Relaxed structures: ZrCuGa

One point defect at a time was put into ZrCuGa: Zr vacancy (site 2 of 2); Cu-on-Zr antisite (site 2 of 2). The perfect cell has 24 atoms. Its lattice was held, and the atoms relaxed.

A neutral Zr vacancy (site 2 of 2) in ZrCuGa (Imm2), 24-atom cell, relaxed in r2SCAN:
{"group": "Fmm2", "cell": {"a": 8.335, "b": 12.994, "c": 14.497}, "sites": [["Cu", "8c", 0, 0.1425, 0.9266], ["Cu", "8c", 0, 0.1521, 0.428], ["Cu", "16e", 0.2494, 0.1083, 0.1776], ["Ga", "8c", 0, 0.107, 0.5924], ["Ga", "8c", 0, 0.1096, 0.0942], ["Ga", "16e", 0.247, 0.1345, 0.3424], ["Zr", "4a", 0, 0, 0.7737], ["Zr", "8b", 0.25, 0.25, 0.0234], ["Zr", "8c", 0, 0.2487, 0.2487], ["Zr", "8d", 0.2465, 0, 0.9987]]}

A neutral Zr vacancy (site 2 of 2) in ZrCuGa (Imm2), 24-atom cell, relaxed in PBEsol:
{"group": "Fmm2", "cell": {"a": 8.29, "b": 12.858, "c": 14.415}, "sites": [["Cu", "8c", 0, 0.1433, 0.9264], ["Cu", "8c", 0, 0.151, 0.4281], ["Cu", "16e", 0.2493, 0.1069, 0.1777], ["Ga", "8c", 0, 0.1073, 0.5927], ["Ga", "8c", 0, 0.1091, 0.0939], ["Ga", "16e", 0.247, 0.1356, 0.3424], ["Zr", "4a", 0, 0, 0.7739], ["Zr", "8b", 0.25, 0.25, 0.0243], ["Zr", "8c", 0, 0.2489, 0.2475], ["Zr", "8d", 0.2472, 0, 0.9987]]}

A neutral Cu-on-Zr antisite (site 2 of 2) in ZrCuGa (Imm2), 24-atom cell, relaxed in r2SCAN:
{"group": "Fmm2", "cell": {"a": 8.335, "b": 12.994, "c": 14.497}, "sites": [["Cu", "4a", 0, 0, 0.3013], ["Cu", "8c", 0, 0.1467, 0.9245], ["Cu", "8c", 0, 0.1483, 0.4271], ["Cu", "16e", 0.2462, 0.1033, 0.1774], ["Ga", "8c", 0, 0.1071, 0.5928], ["Ga", "8c", 0, 0.1086, 0.091], ["Ga", "16e", 0.2478, 0.1375, 0.3411], ["Zr", "4a", 0, 0, 0.774], ["Zr", "8b", 0.25, 0.25, 0.0248], ["Zr", "8c", 0, 0.248, 0.2459], ["Zr", "8d", 0.2494, 0, 0.4951]]}

A neutral Cu-on-Zr antisite (site 2 of 2) in ZrCuGa (Imm2), 24-atom cell, relaxed in PBEsol:
{"group": "Fmm2", "cell": {"a": 8.29, "b": 12.858, "c": 14.415}, "sites": [["Cu", "4a", 0, 0, 0.2965], ["Cu", "8c", 0, 0.1472, 0.4272], ["Cu", "8c", 0, 0.1478, 0.9246], ["Cu", "16e", 0.2461, 0.1024, 0.1778], ["Ga", "8c", 0, 0.1074, 0.5932], ["Ga", "8c", 0, 0.1083, 0.091], ["Ga", "16e", 0.2479, 0.1382, 0.3413], ["Zr", "4a", 0, 0, 0.7747], ["Zr", "8b", 0.25, 0.25, 0.0255], ["Zr", "8c", 0, 0.2479, 0.2454], ["Zr", "8d", 0.2494, 0, 0.4952]]}
